Relaxed structures: Ba3As2P

In Ba3As2P, every P atom was replaced by Sb or Bi. Each began in the structure of Ba3As2P, and the atoms and the lattice relaxed within its symmetry.

Ba3As2P (P-62m), relaxed in optB88-vdW (Quantum ESPRESSO):
{"group": "P-62m", "cell": {"a": 8.639, "c": 6.528}, "sites": [["As", "4h", "1/3", "2/3", 0.1983], ["Ba", "3f", 0, 0.2986, 0], ["Ba", "3g", 0, 0.646, 0.5], ["P", "2e", 0, 0, 0.3248]]}

Ba3As2P (P-62m), relaxed in vdW-DF3-opt1 (Quantum ESPRESSO):
{"group": "P-62m", "cell": {"a": 8.53, "c": 6.446}, "sites": [["As", "4h", "1/3", "2/3", 0.1964], ["Ba", "3f", 0, 0.2984, 0], ["Ba", "3g", 0, 0.6447, 0.5], ["P", "2e", 0, 0, 0.3245]]}

Ba3As2P (P-62m), relaxed in r2SCAN+D3(BJ) (VASP):
{"group": "P-62m", "cell": {"a": 8.597, "c": 6.498}, "sites": [["As", "4h", "1/3", "2/3", 0.1949], ["Ba", "3f", 0, 0.2981, 0], ["Ba", "3g", 0, 0.6454, 0.5], ["P", "2e", 0, 0, 0.3275]]}

Ba3As2Sb (P-62m), relaxed in optB88-vdW (Quantum ESPRESSO):
{"group": "P-62m", "cell": {"a": 8.949, "c": 6.673}, "sites": [["As", "4h", "1/3", "2/3", 0.1983], ["Ba", "3f", 0, 0.3256, 0], ["Ba", "3g", 0, 0.6343, 0.5], ["Sb", "2e", 0, 0, 0.2866]]}

Ba3As2Sb (P-62m), relaxed in vdW-DF3-opt1 (Quantum ESPRESSO):
{"group": "P-62m", "cell": {"a": 8.849, "c": 6.573}, "sites": [["As", "4h", "1/3", "2/3", 0.1965], ["Ba", "3f", 0, 0.3259, 0], ["Ba", "3g", 0, 0.6333, 0.5], ["Sb", "2e", 0, 0, 0.2859]]}

Ba3As2Sb (P-62m), relaxed in r2SCAN+D3(BJ) (VASP):
{"group": "P-62m", "cell": {"a": 8.921, "c": 6.645}, "sites": [["As", "4h", "1/3", "2/3", 0.1944], ["Ba", "3f", 0, 0.3253, 0], ["Ba", "3g", 0, 0.6331, 0.5], ["Sb", "2e", 0, 0, 0.288]]}

Ba3As2Bi (P-62m), relaxed in optB88-vdW (Quantum ESPRESSO):
{"group": "P-62m", "cell": {"a": 9.01, "c": 6.712}, "sites": [["As", "4h", "1/3", "2/3", 0.1986], ["Ba", "3f", 0, 0.3324, 0], ["Ba", "3g", 0, 0.6326, 0.5], ["Bi", "2e", 0, 0, 0.2765]]}

Ba3As2Bi (P-62m), relaxed in vdW-DF3-opt1 (Quantum ESPRESSO):
{"group": "P-62m", "cell": {"a": 8.91, "c": 6.611}, "sites": [["As", "4h", "1/3", "2/3", 0.1966], ["Ba", "3f", 0, 0.3328, 0], ["Ba", "3g", 0, 0.6316, 0.5], ["Bi", "2e", 0, 0, 0.2757]]}

Ba3As2Bi (P-62m), relaxed in r2SCAN+D3(BJ) (VASP):
{"group": "P-62m", "cell": {"a": 8.981, "c": 6.678}, "sites": [["As", "4h", "1/3", "2/3", 0.1943], ["Ba", "3f", 0, 0.3318, 0], ["Ba", "3g", 0, 0.6319, 0.5], ["Bi", "2e", 0, 0, 0.2778]]}
